Y2MnNi4P3 (P-4m2)

The starting structure is a calculated one from the Alexandria database (agm004523454).

Method
The geometry is from PBEsol (our DFT code, 420 eV cutoff) under symmetry constraints. Single-point runs followed with the hybrid HSE06 (our DFT code). Values from the machine-learned potential MACE-MPA-0 follow a separate relaxation.

Computing times, on virtual CPUs of a shared AMD EPYC server
Method | k-points | One run
PBEsol (our DFT code) | 8×8×4 | 1.7 min on 1 CPU
r2SCAN (VASP) | 8×8×4 | not given
MS1 (VASP) | 8×8×4 | not given
HSE06 (our DFT code) | 8×8×4 | 2.4 min on 12 CPUs
MACE-MPA-0 | n/a | under 1 s on 1 CPU
PBEsol+DMFT (w2dynamics) | 10×10×4 | not given
One run is the wall time to compute the 10-atom cell from scratch, at fixed geometry with those k-points, plus any analysis of its bands, orbitals and charges, which differs between methods. DMFT's k-points and times are for primitive cells, which can have fewer atoms, and one run covers its bands and all the iterations of its loop.

The formation energy's elemental references include antiferromagnetic fcc Mn and orthorhombic P. HSE06 tends to make a metal's bands too wide and its moments too large, so a GGA is often nearer to measurement. The density of states is a broadened average over interpolated bands, and can be 20% or more from the value at the Fermi level itself. Bulk Y2MnNi4P3 was computed with parallel spins. At its relaxed geometry under PBEsol, the lower of two antiparallel starts ends within 15 meV per magnetic atom, so the true order is left open.

Structure
The crystal is tetragonal (P-4m2). Its primitive cell in POSCAR format:
Y2MnNi4P3
1.0
3.8277 0 0
0 3.8277 0
0 0 9.4832
P Mn Ni Y
3 1 4 2
Direct
0.5 0.5 0
0 0.5 0.6318
0.5 0 0.3682
0 0 0
0.5 0.5 0.5
0 0 0.5
0 0.5 0.8649
0.5 0 0.1351
0 0.5 0.2565
0.5 0 0.7435

Properties
Property | Method and value
Formation energy (eV/atom) | PBEsol gives −0.941, MACE-MPA-0 gives −0.877
Spin moment per atom (μB) | PBEsol gives 0.33, HSE06 gives 0.43
Volume per atom (Å³) | PBEsol gives 13.89, MACE-MPA-0 gives 14.50
Bulk modulus (GPa) | PBEsol gives 157, MACE-MPA-0 gives 143
Density of states at E_F (states/eV per atom) | PBEsol gives 0.60, HSE06 gives 0.32
Shear modulus (GPa) | PBEsol gives 74, MACE-MPA-0 gives 62

It has no band gap in PBEsol. It has none in HSE06 either. OFR2 in the program VASP has no result, as it failed a test of convergence. Dynamical mean-field theory (PBEsol+DMFT in w2dynamics; U = 6 eV and J = 0.76 eV on Mn d; U = 8.5 eV and J = 0.93 eV on Ni d; a static U of 2 eV on P p) describes the paramagnet at 600 K. Such results depend on U and J, and some true Mott insulators stay metals. The paramagnet is a bad metal, in which d electrons of Mn scatter too strongly to form quasiparticles, so it has no mass enhancement. It has unscreened d moments of up to 3.3 μB.

Stability
At 0 K, PBEsol finds no imaginary vibration at the zone centre.